Orthorhombic RuTiS4 from first principles

This crystal was built from RuSnS4 (Cmmm; itself made from RuO2 by substitution) by replacing Sn by Pt, then replacing Pt by Ti.

Structure relaxed by PBEsol in the program GPAW. Also run on that structure: SCAN (VASP). Relaxed separately: the machine-learned potential PET-OMat-S.

Computing times, on virtual CPUs of a shared server
Method | k-points | One run
PBEsol (GPAW) | 8×8×11 | 4.7 min on 2 CPUs
SCAN (VASP) | 8×8×11 | not given
PET-OMat-S | n/a | under 1 s on 1 CPU
One run is the wall time to compute the 6-atom cell from scratch, at fixed geometry with those k-points, plus any analysis of its bands, orbitals and charges, which differs between methods.

A machine-learned potential finds that this structure, once disturbed, distorts and gains at least 65 meV per atom. The density of states is a broadened average over interpolated bands, and can be 20% or more from the value at the Fermi level itself. The formation energy's elemental references include the S8 molecule.

Method | Formation energy (eV/atom) | Volume per atom (Å³) | Bulk modulus (GPa) | Density of states at E_F (states/eV per atom)
PBEsol | −0.750 | 17.97 | n/a | 0.62
PET-OMat-S | −0.657 | 18.70 | 94 | n/a
SCAN | n/a | n/a | n/a | 0.55

It has no band gap in PBEsol, and the states at the Fermi level are mainly S p and Ru d.

At 0 K, PET-OMat-S finds a vibration that is very soft or unstable.

data_RuTiS4
_symmetry_space_group_name_H-M 'Cmmm'
_symmetry_Int_Tables_number 65
_cell_length_a 7.835
_cell_length_b 7.891
_cell_length_c 3.488
_cell_angle_alpha 90
_cell_angle_beta 90
_cell_angle_gamma 90
loop_
_atom_site_label
_atom_site_fract_x
_atom_site_fract_y
_atom_site_fract_z
S1 0 0.2021 0.5
S2 0.3083 0 0
Ru1 0 0.5 0.5
Ti1 0 0 0